Relaxed structures: TiBiFe2O6

Biaxial strain was applied to TiBiFe2O6 in the (0001) plane. Positive strain is tensile. Indices refer to the conventional cell of the ordered crystal (R3). The atoms and the rest of the lattice relaxed, so that the only stress is the imposed one.

TiBiFe2O6 (R3), -2% biaxial strain in the (0001) plane, spin-polarized, relaxed in PBEsol (VASP):
{"group": "R3", "cell": {"a": 5.164, "c": 14.425}, "sites": [["Bi", "3a", 0, 0, 0.9987], ["Fe", "3a", 0, 0, 0.2115], ["Fe", "3a", 0, 0, 0.7209], ["O", "9b", 0.0009, 0.6739, 0.123], ["O", "9b", 0.0908, 0.3582, 0.28], ["Ti", "3a", 0, 0, 0.5136]]}

TiBiFe2O6 (R3), -1% biaxial strain in the (0001) plane, spin-polarized, relaxed in PBEsol (VASP):
{"group": "R3", "cell": {"a": 5.217, "c": 14.243}, "sites": [["Bi", "3a", 0, 0, 0.0017], ["Fe", "3a", 0, 0, 0.2787], ["Fe", "3a", 0, 0, 0.787], ["O", "9b", 0.0077, 0.6684, 0.544], ["O", "9b", 0.0266, 0.4238, 0.0532], ["Ti", "3a", 0, 0, 0.4871]]}

TiBiFe2O6 (R3), +2% biaxial strain in the (0001) plane, other dimensions held, spin-polarized, relaxed in PBEsol (VASP):
{"group": "R3", "cell": {"a": 5.375, "c": 14.057}, "sites": [["Bi", "3a", 0, 0, 0.0001], ["Fe", "3a", 0, 0, 0.2789], ["Fe", "3a", 0, 0, 0.7822], ["O", "9b", 0.0071, 0.6719, 0.5449], ["O", "9b", 0.0307, 0.4203, 0.0539], ["Ti", "3a", 0, 0, 0.4886]]}
